Orthorhombic Cs3RbNi2O4 from first principles

Cs3RbNi2O4 was built from Cs2NiO2 (I4/mmm) by replacing 25% of the Cs by Rb in an ordered pattern.

How was it computed?
HSE06: hybrid DFT, gave the structure
r2SCAN: meta-GGA DFT, relaxed for itself

Computing times, on virtual CPUs of a shared Intel Xeon server
Method | k-points | One run
HSE06 | 3×3×3 | 2.1 min on 2 CPUs
r2SCAN | 5×4×5 | 3.4 min on 2 CPUs
r2SCAN+rVV10 | 5×4×5 | 94 s on 2 CPUs
r2SCAN50 | 3×3×3 | 3.7 min on 2 CPUs
One run is the wall time to compute the 10-atom cell from scratch, at fixed geometry with those k-points, plus any analysis of its bands, orbitals and charges, which differs between methods. Semilocal runs correct the energies, forces and stresses of HSE06 and r2SCAN50 for a coarse k-mesh, and a single run's time leaves them out.

The HSE06 k-mesh is coarse, which can put its gap about 0.05 eV off. Bulk Cs3RbNi2O4 was computed with parallel spins. At its relaxed geometry under PBEsol, the lower of two antiparallel starts ends within 15 meV per magnetic atom, so the true order is left open.

Where are the atoms?
The crystal is orthorhombic (Amm2). Its primitive cell in JSON:
{"lattice_angstrom": [[4.3954, 4.3954, 0.0], [4.3893, -4.3893, 0.0], [-2.1977, -2.1977, -6.7567]], "species": ["O", "O", "O", "O", "Ni", "Ni", "Rb", "Cs", "Cs", "Cs"], "fractional": [[0.8719, 0.0, 0.7437], [0.3787, 0.5, 0.7574], [0.6282, 0.5, 0.2563], [0.1218, 0.0, 0.2436], [0.9968, 0.0, 0.9937], [0.5033, 0.5, 0.0066], [0.6525, 0.0, 0.3051], [0.1533, 0.5, 0.3067], [0.8479, 0.5, 0.6959], [0.3456, 0.0, 0.6911]]}

What does the calculation predict?
Property | HSE06 | r2SCAN
Band gap (eV) | 3.88 | 1.92
Formation energy (eV/atom) | −1.271 | −1.299
Spin moment per atom (μB) | 0.40 | 0.40
Volume per atom (Å³) | 26.07 | 25.44

r2SCAN50 typically makes a semiconductor's gap 2.2 eV too wide. The hybrid r2SCAN50 in a DFT program disagrees on the band gap, giving 7.42 eV. PBEsol+DMFT in the program w2dynamics has no result, as its self-consistent loop didn't settle.

What is known of its stability?
At 0 K, HSE06 finds no imaginary vibration at the zone centre, though the machine-learned potential PET-OMat-S finds a vibration that is very soft or unstable. Its HSE06 energy of mixing from Cs2NiO2 and Rb2NiO2 in the I4/mmm structure is +6 meV/atom.